LiLuNiGe (F-43m)

The starting structure is a calculated one from the Open Quantum Materials Database.

VASP relaxed the cell in r2SCAN, with PBE PAW potentials (Li_sv, Ni, Ge_d, Lu), a 520 eV cutoff, Gaussian smearing of 0.02 eV. That geometry also served for LDA (VASP). A copy was also relaxed with PBEsol (GPAW) and the machine-learned potential PET-OMat-S.

Computing times, on virtual CPUs of a shared Intel Xeon server
Method | k-points | One run
r2SCAN (VASP) | 9×9×9 | not given
r2SCAN (GPAW) | 9×9×9 | 78 s on 2 CPUs
PBEsol (GPAW) | 9×9×9 | 50 s on 2 CPUs
LDA (VASP) | 9×9×9 | not given
HSE06 (VASP) | 5×5×5 | not given
PET-OMat-S | n/a | under 1 s on 1 CPU
PBEsol+DMFT (w2dynamics) | 10×10×10 | not given
One run is the wall time to compute the 4-atom cell from scratch, at fixed geometry with those k-points, plus any analysis of its bands, orbitals and charges, which differs between methods. DMFT's k-points and times are for primitive cells, which can have fewer atoms, and one run covers its bands and all the iterations of its loop.

The properties listed below are for a state with no moment on Ni.

The crystal is cubic (F-43m). Its primitive cell in POSCAR format:
LiLuNiGe
1.0
0 3.0837 3.0837
3.0837 0 3.0837
3.0837 3.0837 0
Li Ni Ge Lu
1 1 1 1
Direct
0 0 0
0.5 0.5 0.5
0.25 0.25 0.25
0.75 0.75 0.75

Property | r2SCAN | PBEsol | PET-OMat-S | LDA
Band gap (eV) | 0.67 | 0.61 | n/a | 0.58
Formation energy (eV/atom) | −0.592 | −0.583 | −0.571 | n/a
Volume per atom (Å³) | 14.66 | 14.45 | 14.90 | n/a
Bulk modulus (GPa) | n/a | 105 | 93 | n/a
Harmonic-mean electron mass (m_e) | 0.523 | 0.554 | n/a | 0.548
Harmonic-mean hole mass (m_e) | 0.27 | 0.30 | n/a | 0.29
Shear modulus (GPa) | n/a | 61 | 54 | n/a
Debye temperature from elasticity (K) | n/a | 353 | 334 | n/a
Highest TO phonon at Γ (cm⁻¹) | n/a | 408 | 387 | n/a

In r2SCAN the gap is indirect. HLE16 in the program VASP disagrees on the band gap, giving 0.22 eV. Dynamical mean-field theory (PBEsol+DMFT in w2dynamics; U = 8.5 eV and J = 0.93 eV on Ni d; no 4f states) describes the paramagnet at 600 K. Such results depend on U and J, and a gap is typically 0.6 eV off. The paramagnet is an insulator, whose states are 38% Ni d just below the gap and 30% just above. It has a gap of about 0.6 eV and no large unscreened d moment.

At 0 K, PBEsol finds no imaginary vibration at the zone centre.